Relaxed structures: RbTlS

One point defect at a time was put into RbTlS: Tl-on-S antisite; Rb vacancy; Tl vacancy. The perfect cell has 36 atoms. Its lattice was held, and the atoms relaxed.

RbTlS (C2/m), relaxed in r2SCAN:
{"group": "C2/m", "cell": {"a": 13.407, "b": 4.421, "c": 7.721, "beta": 109.05}, "sites": [["Rb", "4i", 0.1179, 0, 0.3151], ["S", "4i", 0.2203, 0, 0.7623], ["Tl", "4i", 0.124, 0.5, 0.8827]]}

RbTlS (C2/m), relaxed in r2SCAN+D3(BJ):
{"group": "C2/m", "cell": {"a": 12.89, "b": 4.445, "c": 7.684, "beta": 108.34}, "sites": [["Rb", "4i", 0.1153, 0, 0.3177], ["S", "4i", 0.2168, 0, 0.761], ["Tl", "4i", 0.1211, 0.5, 0.8897]]}

A neutral Tl-on-S antisite in RbTlS (C2/m), 36-atom cell, spin-polarized, relaxed in r2SCAN:
36
Lattice="4.1006 6.6314 7.3452 4.1006 -6.6314 7.3452 13.4065 0 0.1512" pbc="T T T"
Tl 4.832 0 0.708
Rb 1.138 0 1.571
S 9.354 0 1.732
Rb 10.165 0 4.893
Rb 3.36 -2.229 5.014
Rb 3.36 2.229 5.014
Rb 9.969 -4.49 5.218
Rb 9.969 4.49 5.218
Tl 13.83 0 5.253
S 7.857 -2.142 5.704
S 7.857 2.142 5.704
S 14.59 -4.448 5.85
S 14.59 4.448 5.85
Tl 6.044 0 6.319
Tl 6.144 -4.124 6.624
Tl 6.144 4.124 6.624
Tl 12.823 -2.483 6.857
Tl 12.823 2.483 6.857
Tl 15.378 0 8.071
Tl 8.817 -1.889 8.362
Tl 8.817 1.889 8.362
Tl 15.49 -4.716 8.528
Tl 15.49 4.716 8.528
S 6.75 0 9.02
S 7.535 -4.34 9.116
S 7.535 4.34 9.116
S 14.149 -2.27 9.322
S 14.149 2.27 9.322
Rb 11.813 0 9.687
Rb 11.349 -4.316 9.845
Rb 11.349 4.316 9.845
Rb 18.04 -2.35 9.982
Rb 18.04 2.35 9.982
Rb 7.656 0 12.201
S 11.423 0 13.008
Tl 16.906 0 13.688

A neutral Tl-on-S antisite in RbTlS (C2/m), 36-atom cell, spin-polarized, relaxed in PBEsol (doubtful: it relaxed to a cell whose proportions differ from the given one's by over 8%):
36
Lattice="3.8236 6.7345 7.4202 3.8236 -6.7345 7.4202 12.466 0 0.1723" pbc="T T T"
Tl 4.64 0 0.639
Rb 1.109 0 1.757
S 8.735 0 1.793
Rb 3.283 -2.382 4.98
Rb 9.292 0 4.962
Rb 3.283 2.382 4.98
Rb 9.319 -4.415 5.251
Rb 9.319 4.415 5.251
Tl 13 0 5.369
S 6.998 -2.188 5.694
S 6.998 2.188 5.694
S 13.421 -4.475 5.916
S 13.421 4.475 5.916
Tl 5.399 0 6.678
Tl 5.633 -4.352 6.787
Tl 5.633 4.352 6.787
Tl 11.975 -2.318 6.989
Tl 11.975 2.318 6.989
Tl 8.281 -1.947 8.211
Tl 8.281 1.947 8.211
Tl 14.462 0 8.256
Tl 14.471 -4.755 8.531
Tl 14.471 4.755 8.531
S 7.141 -4.371 9.17
S 6.447 0 9.24
S 7.141 4.371 9.17
S 13.189 -2.352 9.451
S 13.189 2.352 9.451
Rb 10.553 -4.36 9.891
Rb 10.97 0 9.868
Rb 10.553 4.36 9.891
Rb 16.807 -2.371 10.104
Rb 16.807 2.371 10.104
Rb 7.057 0 12.449
S 10.713 0 13.131
Tl 15.609 0 13.967

A neutral Tl-on-S antisite in RbTlS (C2/m), 36-atom cell, spin-polarized, relaxed in r2SCAN+D3(BJ):
36
Lattice="3.9417 6.6675 7.3397 3.9417 -6.6675 7.3397 12.8889 0 0.15" pbc="T T T"
Tl 4.753 0 0.651
Rb 1.149 0 1.642
S 8.936 0 1.72
Rb 9.732 0 4.861
Rb 3.281 -2.283 4.973
Rb 3.281 2.283 4.973
Rb 9.598 -4.456 5.205
Rb 9.598 4.456 5.205
Tl 13.331 0 5.27
S 7.446 -2.147 5.677
S 7.446 2.147 5.677
S 13.984 -4.469 5.84
S 13.984 4.469 5.84
Tl 5.683 0 6.401
Tl 5.848 -4.183 6.68
Tl 5.848 4.183 6.68
Tl 12.305 -2.442 6.88
Tl 12.305 2.442 6.88
Tl 14.881 0 8.068
Tl 8.524 -1.864 8.281
Tl 8.524 1.864 8.281
Tl 14.922 -4.775 8.488
Tl 14.922 4.775 8.488
S 7.342 -4.342 9.095
S 6.486 0 9.056
S 7.342 4.342 9.095
S 13.665 -2.297 9.319
S 13.665 2.297 9.319
Rb 11.384 0 9.726
Rb 10.864 -4.301 9.828
Rb 10.864 4.301 9.828
Rb 17.296 -2.369 9.984
Rb 17.296 2.369 9.984
Rb 7.385 0 12.217
S 10.967 0 12.995
Tl 16.179 0 13.674

A neutral Rb vacancy in RbTlS (C2/m), 36-atom cell, relaxed in r2SCAN:
35
Lattice="4.1006 6.6314 7.3452 4.1006 -6.6314 7.3452 13.4065 0 0.1512" pbc="T T T"
Tl 4.778 0 0.691
S 9.433 0 1.71
Rb 3.085 -1.997 4.933
Rb 10.358 0 4.892
Rb 3.085 1.997 4.933
Rb 9.956 -4.471 5.189
Rb 9.956 4.471 5.189
S 7.829 -2.128 5.667
S 7.829 2.128 5.667
S 14.54 -4.437 5.762
S 14.54 4.437 5.762
S 13.936 0 5.938
Tl 6.056 0 6.256
Tl 6.104 -4.275 6.659
Tl 6.104 4.275 6.659
Tl 12.799 -2.456 6.818
Tl 12.799 2.456 6.818
Tl 8.829 -1.919 8.244
Tl 8.829 1.919 8.244
Tl 15.556 0 8.264
Tl 15.553 -4.718 8.429
Tl 15.553 4.718 8.429
S 6.865 0 8.984
S 7.59 -4.288 9.065
S 7.59 4.288 9.065
S 14.149 -2.293 9.29
S 14.149 2.293 9.29
Rb 11.828 0 9.61
Rb 11.382 -4.325 9.818
Rb 11.382 4.325 9.818
Rb 18.167 -2.416 9.856
Rb 18.167 2.416 9.856
Rb 7.666 0 12.233
S 11.486 0 12.916
Tl 16.894 0 13.687

A neutral Rb vacancy in RbTlS (C2/m), 36-atom cell, relaxed in PBEsol (doubtful: it relaxed to a cell whose proportions differ from the given one's by over 8%):
35
Lattice="3.8236 6.7345 7.4202 3.8236 -6.7345 7.4202 12.466 0 0.1723" pbc="T T T"
Tl 4.507 0 0.675
S 8.819 0 1.789
Rb 2.87 -2.086 4.905
Rb 2.87 2.086 4.905
Rb 9.616 0 4.955
Rb 9.314 -4.476 5.217
Rb 9.314 4.476 5.217
S 7.167 -2.155 5.698
S 7.167 2.155 5.698
S 13.394 -4.505 5.824
S 13.394 4.505 5.824
S 12.897 0 6.038
Tl 5.498 0 6.462
Tl 5.615 -4.372 6.811
Tl 5.615 4.372 6.811
Tl 11.86 -2.43 7.022
Tl 11.86 2.43 7.022
Tl 8.307 -1.911 8.17
Tl 8.307 1.911 8.17
Tl 14.589 0 8.29
Tl 14.564 -4.8 8.42
Tl 14.564 4.8 8.42
S 7.198 -4.239 9.13
S 6.463 0 9.118
S 7.198 4.239 9.13
S 13.285 -2.351 9.408
S 13.285 2.351 9.408
Rb 11.046 0 9.832
Rb 10.594 -4.39 9.933
Rb 10.594 4.39 9.933
Rb 16.871 -2.389 9.989
Rb 16.871 2.389 9.989
Rb 7.116 0 12.363
S 10.683 0 13.097
Tl 15.591 0 14.005

A neutral Rb vacancy in RbTlS (C2/m), 36-atom cell, relaxed in r2SCAN+D3(BJ):
35
Lattice="3.9417 6.6675 7.3397 3.9417 -6.6675 7.3397 12.8889 0 0.15" pbc="T T T"
Tl 4.631 0 0.652
S 9.019 0 1.709
Rb 2.968 -2.016 4.887
Rb 9.996 0 4.856
Rb 2.968 2.016 4.887
Rb 9.585 -4.476 5.182
Rb 9.585 4.476 5.182
S 7.495 -2.126 5.653
S 7.495 2.126 5.653
S 13.968 -4.466 5.773
S 13.968 4.466 5.773
S 13.338 0 5.948
Tl 5.739 0 6.26
Tl 5.793 -4.288 6.686
Tl 5.793 4.288 6.686
Tl 12.286 -2.476 6.889
Tl 12.286 2.476 6.889
Tl 8.517 -1.892 8.19
Tl 15.06 0 8.201
Tl 8.517 1.892 8.19
Tl 15.026 -4.812 8.409
Tl 15.026 4.812 8.409
S 7.347 -4.266 9.042
S 6.56 0 8.97
S 7.347 4.266 9.042
S 13.719 -2.327 9.297
S 13.719 2.327 9.297
Rb 11.43 0 9.626
Rb 10.897 -4.326 9.825
Rb 10.897 4.326 9.825
Rb 17.391 -2.417 9.885
Rb 17.391 2.417 9.885
Rb 7.416 0 12.178
S 10.978 0 12.899
Tl 16.178 0 13.694

A neutral Tl vacancy in RbTlS (C2/m), 36-atom cell, spin-polarized, relaxed in r2SCAN:
35
Lattice="4.1006 6.6314 7.3452 4.1006 -6.6314 7.3452 13.4065 0 0.1512" pbc="T T T"
S 9.402 0 1.74
Rb 1.393 0 2.259
Rb 10.006 0 4.945
Rb 3.437 -2.274 5.085
Rb 3.437 2.274 5.085
Rb 9.768 -4.516 5.205
Rb 9.768 4.516 5.205
S 7.511 -2.201 5.601
S 7.511 2.201 5.601
S 14.402 0 5.703
S 14.585 -4.487 5.821
S 14.585 4.487 5.821
Tl 5.885 0 6.475
Tl 12.88 -2.319 6.582
Tl 12.88 2.319 6.582
Tl 6.167 -4.384 6.787
Tl 6.167 4.384 6.787
Tl 8.785 -1.908 8.149
Tl 8.785 1.908 8.149
Tl 15.58 0 8.322
Tl 15.474 -4.649 8.507
Tl 15.474 4.649 8.507
S 7.648 -4.185 9.13
S 6.935 0 9.071
S 7.648 4.185 9.13
S 14.011 -2.282 9.223
S 14.011 2.282 9.223
Rb 11.708 0 9.532
Rb 11.262 -4.338 9.662
Rb 11.262 4.338 9.662
Rb 18.216 -2.33 9.94
Rb 18.216 2.33 9.94
Rb 7.724 0 12.284
S 11.294 0 12.797
Tl 16.905 0 13.686

A neutral Tl vacancy in RbTlS (C2/m), 36-atom cell, spin-polarized, relaxed in PBEsol (doubtful: it relaxed to a cell whose proportions differ from the given one's by over 8%):
35
Lattice="3.8236 6.7345 7.4202 3.8236 -6.7345 7.4202 12.466 0 0.1723" pbc="T T T"
S 8.932 0 1.862
Rb 1.314 0 2.295
Rb 3.214 -2.363 5.081
Rb 9.36 0 5.072
Rb 3.214 2.363 5.081
Rb 9.173 -4.543 5.217
Rb 9.173 4.543 5.217
S 6.936 -2.254 5.667
S 13.324 0 5.749
S 6.936 2.254 5.667
S 13.395 -4.566 5.857
S 13.395 4.566 5.857
Tl 5.409 0 6.598
Tl 11.897 -2.302 6.776
Tl 11.897 2.302 6.776
Tl 5.694 -4.48 6.908
Tl 5.694 4.48 6.908
Tl 8.239 -1.953 8.184
Tl 8.239 1.953 8.184
Tl 14.594 0 8.271
Tl 14.519 -4.695 8.413
Tl 14.519 4.695 8.413
S 7.119 -4.215 9.241
S 6.465 0 9.164
S 7.119 4.215 9.241
S 13.177 -2.34 9.317
S 13.177 2.34 9.317
Rb 10.518 -4.453 9.795
Rb 10.929 0 9.768
Rb 10.518 4.453 9.795
Rb 16.868 -2.343 10.052
Rb 16.868 2.343 10.052
Rb 7.139 0 12.37
S 10.532 0 13.011
Tl 15.599 0 14.069

A neutral Tl vacancy in RbTlS (C2/m), 36-atom cell, spin-polarized, relaxed in r2SCAN+D3(BJ):
35
Lattice="3.9417 6.6675 7.3397 3.9417 -6.6675 7.3397 12.8889 0 0.15" pbc="T T T"
S 9.106 0 1.782
Rb 1.34 0 2.255
Rb 3.317 -2.313 5.04
Rb 9.694 0 4.975
Rb 3.317 2.313 5.04
Rb 9.433 -4.514 5.204
Rb 9.433 4.514 5.204
S 7.177 -2.215 5.587
S 7.177 2.215 5.587
S 13.767 0 5.68
S 13.956 -4.523 5.806
S 13.956 4.523 5.806
Tl 5.585 0 6.486
Tl 12.325 -2.333 6.646
Tl 12.325 2.333 6.646
Tl 5.876 -4.415 6.8
Tl 5.876 4.415 6.8
Tl 8.481 -1.905 8.116
Tl 8.481 1.905 8.116
Tl 15.057 0 8.228
Tl 14.969 -4.696 8.431
Tl 14.969 4.696 8.431
S 7.369 -4.197 9.113
S 6.637 0 9.063
S 7.369 4.197 9.113
S 13.576 -2.318 9.226
S 13.576 2.318 9.226
Rb 11.3 0 9.582
Rb 10.815 -4.387 9.651
Rb 10.815 4.387 9.651
Rb 17.43 -2.345 9.934
Rb 17.43 2.345 9.934
Rb 7.422 0 12.242
S 10.86 0 12.82
Tl 16.166 0 13.763
